Relaxed structures: TiO2

Biaxial strain was applied to TiO2 in the (001) plane. Positive strain is tensile. The atoms and the rest of the lattice relaxed, so that the only stress is the imposed one.

TiO2 (I41/amd), +3% biaxial strain in the (001) plane, relaxed in PBEsol:
{"group": "I4_1/amd", "origin": 2, "cell": {"a": 3.883, "c": 9.178}, "sites": [["O", "8e", 0, 0.25, 0.0876], ["Ti", "4a", 0, 0.25, 0.875]]}

TiO2 (I41/amd), +3% biaxial strain in the (001) plane, other dimensions held, relaxed in PBEsol:
{"group": "I4_1/amd", "origin": 2, "cell": {"a": 3.883, "c": 9.552}, "sites": [["O", "8e", 0, 0.25, 0.0823], ["Ti", "4a", 0, 0.25, 0.875]]}
